Relaxed structures: CrFeO3

One point defect at a time was put into CrFeO3: Cr vacancy; Fe-on-Cr antisite. The perfect cell has 40 atoms. Its lattice was held, and the atoms relaxed.

CrFeO3 (R-3), spin-polarized, relaxed in r2SCAN+rVV10:
{"group": "R-3", "cell": {"a": 4.998, "c": 13.542}, "sites": [["Cr", "6c", 0, 0, 0.3452], ["Fe", "6c", 0, 0, 0.1393], ["O", "18f", 0.0079, 0.6974, 0.2524]]}

A neutral Cr vacancy in CrFeO3 (R-3), 40-atom cell, spin-polarized, relaxed in r2SCAN:
{"group": "R3", "cell": {"a": 10.015, "c": 13.593}, "sites": [["Cr", "3a", 0, 0, 0.6561], ["Cr", "9b", 0.1675, 0.83, 0.6797], ["Cr", "9b", 0.1713, 0.3488, 0.988], ["Fe", "3a", 0, 0, 0.1488], ["Fe", "3a", 0, 0, 0.8638], ["Fe", "9b", 0.0036, 0.5044, 0.1386], ["Fe", "9b", 0.1672, 0.8307, 0.194], ["O", "9b", 0.0049, 0.8491, 0.749], ["O", "9b", 0.011, 0.3347, 0.0775], ["O", "9b", 0.0128, 0.8346, 0.0797], ["O", "9b", 0.0129, 0.6745, 0.5885], ["O", "9b", 0.0197, 0.1801, 0.5854], ["O", "9b", 0.1593, 0.4872, 0.5897], ["O", "9b", 0.1604, 0.6918, 0.0828], ["O", "9b", 0.1743, 0.0166, 0.2431]]}

A neutral Cr vacancy in CrFeO3 (R-3), 40-atom cell, spin-polarized, relaxed in r2SCAN+rVV10:
{"group": "R3", "cell": {"a": 9.995, "c": 13.542}, "sites": [["Cr", "3a", 0, 0, 0.656], ["Cr", "9b", 0.1675, 0.83, 0.6798], ["Cr", "9b", 0.1714, 0.3489, 0.9879], ["Fe", "3a", 0, 0, 0.1489], ["Fe", "3a", 0, 0, 0.8637], ["Fe", "9b", 0.0038, 0.5045, 0.1387], ["Fe", "9b", 0.1672, 0.8307, 0.194], ["O", "9b", 0.0051, 0.8491, 0.7491], ["O", "9b", 0.0109, 0.3345, 0.0777], ["O", "9b", 0.013, 0.6745, 0.5884], ["O", "9b", 0.0131, 0.8345, 0.0797], ["O", "9b", 0.0196, 0.18, 0.5855], ["O", "9b", 0.1592, 0.4871, 0.5896], ["O", "9b", 0.1613, 0.6914, 0.0826], ["O", "9b", 0.1738, 0.0163, 0.243]]}

A neutral Fe-on-Cr antisite in CrFeO3 (R-3), 40-atom cell, spin-polarized, relaxed in r2SCAN:
{"group": "R3", "cell": {"a": 10.015, "c": 13.593}, "sites": [["Cr", "3a", 0, 0, 0.6547], ["Cr", "9b", 0.1662, 0.3335, 0.9876], ["Cr", "9b", 0.1666, 0.8331, 0.6785], ["Fe", "3a", 0, 0, 0.1402], ["Fe", "3a", 0, 0, 0.3514], ["Fe", "3a", 0, 0, 0.8606], ["Fe", "9b", 0.001, 0.5, 0.8607], ["Fe", "9b", 0.1668, 0.8324, 0.4733], ["O", "9b", 0.0025, 0.3474, 0.7467], ["O", "9b", 0.0041, 0.8489, 0.7474], ["O", "9b", 0.0119, 0.8302, 0.0802], ["O", "9b", 0.0153, 0.6777, 0.586], ["O", "9b", 0.0155, 0.1782, 0.5857], ["O", "9b", 0.1564, 0.0039, 0.2506], ["O", "9b", 0.1628, 0.4845, 0.5856], ["O", "9b", 0.1688, 0.6822, 0.0822]]}

A neutral Fe-on-Cr antisite in CrFeO3 (R-3), 40-atom cell, spin-polarized, relaxed in r2SCAN+rVV10:
{"group": "R3", "cell": {"a": 9.995, "c": 13.542}, "sites": [["Cr", "3a", 0, 0, 0.6545], ["Cr", "9b", 0.1662, 0.3336, 0.9874], ["Cr", "9b", 0.1666, 0.8332, 0.6787], ["Fe", "3a", 0, 0, 0.1402], ["Fe", "3a", 0, 0, 0.3516], ["Fe", "3a", 0, 0, 0.8605], ["Fe", "9b", 0.001, 0.4999, 0.8606], ["Fe", "9b", 0.1667, 0.8323, 0.4734], ["O", "9b", 0.0026, 0.3475, 0.7468], ["O", "9b", 0.0042, 0.849, 0.7475], ["O", "9b", 0.0119, 0.8301, 0.0803], ["O", "9b", 0.0153, 0.6777, 0.5859], ["O", "9b", 0.0155, 0.1781, 0.5856], ["O", "9b", 0.1563, 0.0041, 0.2504], ["O", "9b", 0.1627, 0.4845, 0.5855], ["O", "9b", 0.1688, 0.6822, 0.0822]]}
